Relaxed structures: NiS

In NiS, one S atom in 18 was replaced by Cl or Se. All runs used one cell of 36 atoms, in which the atoms and the lattice relaxed.

NiS (P-3m1), relaxed in PBE (VASP):
{"group": "P-3m1", "cell": {"a": 3.449, "c": 5.193}, "sites": [["Ni", "1a", 0, 0, 0], ["Ni", "1b", 0, 0, 0.5], ["S", "2d", "1/3", "2/3", 0.2495]]}

Cl substituting for S in NiS (P-3m1), 1 in 18, relaxed in PBE (VASP):
{"group": "R3m", "cell": {"a": 10.374, "c": 15.638}, "sites": [["Cl", "3a", 0, 0, 0.1309], ["Ni", "9b", 0.092, 0.546, 0.7183], ["Ni", "9b", 0.0929, 0.5464, 0.8917], ["Ni", "9b", 0.1077, 0.5539, 0.3906], ["Ni", "9b", 0.1087, 0.2173, 0.3896], ["Ni", "9b", 0.1105, 0.2209, 0.8881], ["Ni", "9b", 0.1106, 0.5553, 0.2236], ["S", "3a", 0, 0, 0.4767], ["S", "3a", 0, 0, 0.8072], ["S", "9b", 0.2188, 0.1094, 0.3014], ["S", "9b", 0.2207, 0.4414, 0.6368], ["S", "9b", 0.2209, 0.1104, 0.6439], ["S", "18c", 0.0035, 0.3346, 0.1389]]}

Se substituting for S in NiS (P-3m1), 1 in 18, relaxed in PBE (VASP):
{"group": "R3m", "cell": {"a": 10.391, "c": 15.586}, "sites": [["Ni", "9b", 0.1002, 0.5501, 0.7203], ["Ni", "9b", 0.1005, 0.5502, 0.8896], ["Ni", "9b", 0.1101, 0.2201, 0.3891], ["Ni", "9b", 0.1101, 0.2202, 0.8885], ["Ni", "9b", 0.1107, 0.5553, 0.3897], ["Ni", "9b", 0.1111, 0.2221, 0.5563], ["S", "3a", 0, 0, 0.4728], ["S", "3a", 0, 0, 0.8075], ["S", "9b", 0.2206, 0.1103, 0.641], ["S", "9b", 0.2206, 0.1103, 0.3028], ["S", "9b", 0.2215, 0.443, 0.6391], ["S", "18c", 0.0007, 0.3318, 0.4723], ["Se", "3a", 0, 0, 0.1369]]}
